Relaxed structures: VFe6Co5

Shear strain was applied to VFe6Co5 between [100] and [010]. The strain is the decrease of the right angle between them, in hundredths of a radian. Only the atoms relaxed in the strained cells.

VFe6Co5 (Cmmm), +2.25% shear strain between [100] and [010], spin-polarized, relaxed in PBE (GPAW) (doubtful):
{"group": "P2/m", "cell": {"a": 5.687, "b": 2.891, "c": 8.935, "beta": 107.26}, "sites": [["Co", "1b", 0, 0.5, 0], ["Co", "2n", 0.1679, 0.5, 0.3353], ["Co", "2n", 0.3325, 0.5, 0.6657], ["Fe", "1c", 0, 0, 0.5], ["Fe", "1g", 0.5, 0, 0.5], ["Fe", "2m", 0.1632, 0, 0.8318], ["Fe", "2m", 0.3324, 0, 0.1679], ["V", "1e", 0.5, 0.5, 0]]}

VFe6Co5 (Cmmm), +4.5% shear strain between [100] and [010], spin-polarized, relaxed in PBE (GPAW) (doubtful):
{"group": "P2/m", "cell": {"a": 5.688, "b": 2.891, "c": 8.875, "beta": 106.09}, "sites": [["Co", "1b", 0, 0.5, 0], ["Co", "2n", 0.1681, 0.5, 0.3352], ["Co", "2n", 0.3322, 0.5, 0.6657], ["Fe", "1c", 0, 0, 0.5], ["Fe", "1g", 0.5, 0, 0.5], ["Fe", "2m", 0.1627, 0, 0.8317], ["Fe", "2m", 0.3329, 0, 0.1677], ["V", "1e", 0.5, 0.5, 0]]}

VFe6Co5 (Cmmm), +6.75% shear strain between [100] and [010], spin-polarized, relaxed in PBE (GPAW) (doubtful):
{"group": "P2/m", "cell": {"a": 5.689, "b": 2.891, "c": 8.816, "beta": 104.91}, "sites": [["Co", "1b", 0, 0.5, 0], ["Co", "2n", 0.1683, 0.5, 0.3352], ["Co", "2n", 0.3319, 0.5, 0.6657], ["Fe", "1c", 0, 0, 0.5], ["Fe", "1g", 0.5, 0, 0.5], ["Fe", "2m", 0.1623, 0, 0.8315], ["Fe", "2m", 0.3333, 0, 0.1675], ["V", "1e", 0.5, 0.5, 0]]}
